Relaxed structures: FeSi2

Films of FeSi2 with (001) faces were cut to different thicknesses. Each has the bulk's composition, and bare surfaces. The in-plane lattice was held at the bulk's, and all atoms relaxed.

FeSi2 (P4/mmm), relaxed in PBEsol (GPAW):
{"group": "P4/mmm", "cell": {"a": 2.687, "c": 5.124}, "sites": [["Fe", "1a", 0, 0, 0], ["Si", "2h", 0.5, 0.5, 0.2725]]}

FeSi2 (P4/mmm), relaxed in r2SCAN+rVV10 (our DFT code):
{"group": "P4/mmm", "cell": {"a": 2.675, "c": 5.103}, "sites": [["Fe", "1a", 0, 0, 0], ["Si", "2h", 0.5, 0.5, 0.2715]]}

The (001) surface of FeSi2 (P4/mmm), 5.1 Å film, relaxed in r2SCAN (our DFT code):
3
Lattice="2.6799 0 0 0 2.6799 0 0 0 15.7774" pbc="T T F"
Si 1.34 1.34 6.438
Fe 0 0 7.889
Si 1.34 1.34 9.339

The (001) surface of FeSi2 (P4/mmm), 5.1 Å film, relaxed in PBEsol (GPAW):
3
Lattice="2.6867 0 0 0 2.6867 0 0 0 15.7774" pbc="T T F"
Si 1.343 1.343 6.42
Fe 0 0 7.889
Si 1.343 1.343 9.358

The (001) surface of FeSi2 (P4/mmm), 5.1 Å film, relaxed in r2SCAN+rVV10 (our DFT code):
3
Lattice="2.6747 0 0 0 2.6747 0 0 0 15.7774" pbc="T T F"
Si 1.337 1.337 6.435
Fe 0 0 7.889
Si 1.337 1.337 9.342

The (001) surface of FeSi2 (P4/mmm), 10.2 Å film, relaxed in r2SCAN (our DFT code):
6
Lattice="2.6799 0 0 0 2.6799 0 0 0 20.8842" pbc="T T F"
Si 1.34 1.34 6.369
Fe 0 0 7.939
Si 1.34 1.34 9.256
Si 1.34 1.34 11.628
Fe 0 0 12.946
Si 1.34 1.34 14.515

The (001) surface of FeSi2 (P4/mmm), 10.2 Å film, relaxed in PBEsol (GPAW):
6
Lattice="2.6867 0 0 0 2.6867 0 0 0 20.8842" pbc="T T F"
Si 1.343 1.343 6.344
Fe 0 0 7.926
Si 1.343 1.343 9.258
Si 1.343 1.343 11.626
Fe 0 0 12.958
Si 1.343 1.343 14.54

The (001) surface of FeSi2 (P4/mmm), 10.2 Å film, relaxed in r2SCAN+rVV10 (our DFT code):
6
Lattice="2.6747 0 0 0 2.6747 0 0 0 20.8842" pbc="T T F"
Si 1.337 1.337 6.37
Fe 0 0 7.939
Si 1.337 1.337 9.258
Si 1.337 1.337 11.627
Fe 0 0 12.945
Si 1.337 1.337 14.514

The (001) surface of FeSi2 (P4/mmm), 15.3 Å film, relaxed in r2SCAN (our DFT code):
9
Lattice="2.6799 0 0 0 2.6799 0 0 0 25.991" pbc="T T F"
Si 1.34 1.34 6.354
Fe 0 0 7.938
Si 1.34 1.34 9.24
Si 1.34 1.34 11.598
Fe 0 0 12.996
Si 1.34 1.34 14.393
Si 1.34 1.34 16.751
Fe 0 0 18.053
Si 1.34 1.34 19.637

The (001) surface of FeSi2 (P4/mmm), 15.3 Å film, relaxed in PBEsol (GPAW):
9
Lattice="2.6867 0 0 0 2.6867 0 0 0 25.991" pbc="T T F"
Si 1.343 1.343 6.323
Fe 0 0 7.916
Si 1.343 1.343 9.236
Si 1.343 1.343 11.59
Fe 0 0 12.996
Si 1.343 1.343 14.401
Si 1.343 1.343 16.755
Fe 0 0 18.075
Si 1.343 1.343 19.668

The (001) surface of FeSi2 (P4/mmm), 15.3 Å film, relaxed in r2SCAN+rVV10 (our DFT code):
9
Lattice="2.6747 0 0 0 2.6747 0 0 0 25.991" pbc="T T F"
Si 1.337 1.337 6.358
Fe 0 0 7.94
Si 1.337 1.337 9.245
Si 1.337 1.337 11.599
Fe 0 0 12.996
Si 1.337 1.337 14.392
Si 1.337 1.337 16.746
Fe 0 0 18.051
Si 1.337 1.337 19.633

The (001) surface of FeSi2 (P4/mmm), 20.4 Å film, relaxed in r2SCAN (our DFT code):
12
Lattice="2.6799 0 0 0 2.6799 0 0 0 31.0979" pbc="T T F"
Si 1.34 1.34 6.352
Fe 0 0 7.936
Si 1.34 1.34 9.238
Si 1.34 1.34 11.594
Fe 0 0 12.997
Si 1.34 1.34 14.379
Si 1.34 1.34 16.719
Fe 0 0 18.101
Si 1.34 1.34 19.504
Si 1.34 1.34 21.86
Fe 0 0 23.162
Si 1.34 1.34 24.746

The (001) surface of FeSi2 (P4/mmm), 20.4 Å film, relaxed in PBEsol (GPAW):
12
Lattice="2.6867 0 0 0 2.6867 0 0 0 31.0979" pbc="T T F"
Si 1.343 1.343 6.313
Fe 0 0 7.906
Si 1.343 1.343 9.227
Si 1.343 1.343 11.578
Fe 0 0 12.988
Si 1.343 1.343 14.382
Si 1.343 1.343 16.716
Fe 0 0 18.11
Si 1.343 1.343 19.519
Si 1.343 1.343 21.871
Fe 0 0 23.191
Si 1.343 1.343 24.785

The (001) surface of FeSi2 (P4/mmm), 20.4 Å film, relaxed in r2SCAN+rVV10 (our DFT code):
12
Lattice="2.6747 0 0 0 2.6747 0 0 0 31.0979" pbc="T T F"
Si 1.337 1.337 6.357
Fe 0 0 7.94
Si 1.337 1.337 9.244
Si 1.337 1.337 11.596
Fe 0 0 12.999
Si 1.337 1.337 14.381
Si 1.337 1.337 16.717
Fe 0 0 18.099
Si 1.337 1.337 19.501
Si 1.337 1.337 21.853
Fe 0 0 23.157
Si 1.337 1.337 24.74
